Crystal record: Al6P2NAs3 (P31m)

This crystal was derived from Ga2PAs (P3m1; itself made from GaAs by substitution) by replacing 33.3% of the P by N in an ordered pattern, then replacing Ga by Al.

We optimised the atoms and lattice with plane-wave PBE in our DFT code, keeping the symmetry. We then ran the hybrid HSE06+D3(BJ) (VASP) on the result. For comparison we relaxed it with the machine-learned potential MACE-MPA-0.

Computing times, on virtual CPUs of a shared Intel Xeon (Granite Rapids) server
Method | k-points | One run
PBE (our DFT code) | 4×5×5 | 50 s on 1 CPU
r2SCAN (VASP) | 4×5×5 | not given
HSE06+D3(BJ) (VASP) | 2×3×3 | not given
MACE-MPA-0 | n/a | under 1 s on 1 CPU
One run is the wall time to compute the 12-atom cell from scratch, at fixed geometry with those k-points, plus any analysis of its bands, orbitals and charges, which differs between methods.

The formation energy's elemental references include orthorhombic P.

The crystal is trigonal (P31m). Its primitive cell in POSCAR format:
Al6P2NAs3
1.0
0 0 6.2671
0 6.6246 0
-5.7371 -3.3123 0
N P Al As
1 2 6 3
Direct
0.3775 0.3333 0
0.3776 0.6667 0.6667
0.3776 0 0.3333
0.0666 0.3333 0
0.9988 0.6667 0.6667
0.9988 0 0.3333
0.4773 0.0479 0.7146
0.4773 0.3333 0.2854
0.4773 0.6188 0
0.8718 0.0174 0.6841
0.8718 0.3333 0.3159
0.8718 0.6493 0

Method | Band gap (eV) | Formation energy (eV/atom) | Volume per atom (Å³) | Bulk modulus (GPa)
PBE | 0.72 | −0.565 | 19.85 | 84
HSE06+D3(BJ) | 1.46 | n/a | n/a | n/a
MACE-MPA-0 | n/a | −0.576 | 19.67 | 86

In PBE the gap is direct; the valence edge is mainly As p; the conduction edge is mainly Al s and P s.

At 0 K, PBE finds no imaginary vibration at the zone centre.